Computed properties of Cd2NiC10N4O8H14Cl4 (P-1)

This crystal was modelled from Cd2CuC10N4O8H14Cl4 (P-1) by replacing Cu by Ni.

How was it computed?
Structure relaxed by HSE06 in our DFT code. Relaxed separately: r2SCAN (our DFT code).

Computing times, on virtual CPUs of a shared AMD EPYC server
Method | k-points | One run
HSE06 (our DFT code) | 2×2×2 | 1.7 min on 4 CPUs
r2SCAN (our DFT code) | 3×3×2 | 90 s on 4 CPUs
r2SCAN+rVV10 (our DFT code) | 3×3×2 | 80 s on 2 CPUs
DSH (VASP) | 2×2×1 | not given
PBEsol+DMFT (w2dynamics) | 6×4×4 | not given
One run is the wall time to compute the 43-atom cell from scratch, at fixed geometry with those k-points, plus any analysis of its bands, orbitals and charges, which differs between methods. One run of DSH (VASP) leaves out the run for its permittivity. Semilocal runs correct the energies, forces and stresses of HSE06 (our DFT code) for a coarse k-mesh, and a single run's time leaves them out. DMFT's k-points and times are for primitive cells, which can have fewer atoms, and one run covers its bands and all the iterations of its loop.

A machine-learned potential finds that this structure, once disturbed, distorts and gains at least 6 meV per atom. The formation energy's elemental references include diamond-cubic C. The HSE06 k-mesh is coarse, which can put its gap about 0.1 eV off. The spins were started parallel, and another order may lie lower. A review of the runs doubts the band gap and spin moment per atom from DSH (VASP), as the run may have ended in a false, metastable or unconverged electronic or spin state.

What does the calculation predict?
Property | HSE06 | r2SCAN
Band gap (eV) | 3.87 | 2.14
Formation energy (eV/atom) | −0.675 | −0.687
Spin moment per atom (μB) | 0.05 | 0.05
Volume per atom (Å³) | 12.78 | 12.23

The hybrid DSH in the program VASP disagrees on the band gap, giving 6.18 eV. Local-orbital LDA in the program CP2K disagrees on the volume per atom, giving 11.09 Å³. Dynamical mean-field theory (PBEsol+DMFT in w2dynamics; U = 8.9 eV and J = 0.93 eV on Ni d; a static U of 4 eV on Cl p and 6 eV on N p and 8 eV on O p) describes the paramagnet at 600 K. Such results depend on U and J, and a gap is typically 0.6 eV off. The paramagnet is an insulator, whose states are 42% Ni d just below the gap and 1% just above. It has a gap of about 2.8 eV and unscreened d moments of up to 1.9 μB.

What is known of its stability?
At 0 K, PBEsol in our DFT code finds no imaginary vibration at the zone centre.

Where are the atoms?
The crystal is triclinic, P-1 (No. 2), with a = 6.651 Å, b = 8.248 Å, c = 10.597 Å, α = 75.9°, β = 77.0°, γ = 87.3°. Its sites are H 2i (0.040, 0.532, 0.2749), 2i (0.409, 0.133, 0.8313), 2i (0.680, 0.047, 0.3075), 2i (0.338, 0.196, 0.3458), 2i (0.179, 0.176, 0.2654), 2i (0.451, 0.437, 0.3635), 2i (0.636, 0.314, 0.3776); C 2i (0.006, 0.745, 0.3611), 2i (0.042, 0.353, 0.7173), 2i (0.289, 0.168, 0.7758), 2i (0.241, 0.068, 0.6987), 2i (0.167, 0.696, 0.4430); N 2i (0.096, 0.114, 0.6297), 2i (0.191, 0.311, 0.7837); O 2i (0.181, 0.789, 0.5200), 2i (0.270, 0.570, 0.4327), 2i (0.237, 0.117, 0.3402), 2i (0.536, 0.356, 0.3218); Cl 2i (0.412, 0.693, 0.0357), 2i (0.022, 0.312, 0.1190); Ni 1b (0, 0, 1/2); Cd 2i (0.711, 0.506, 0.0920).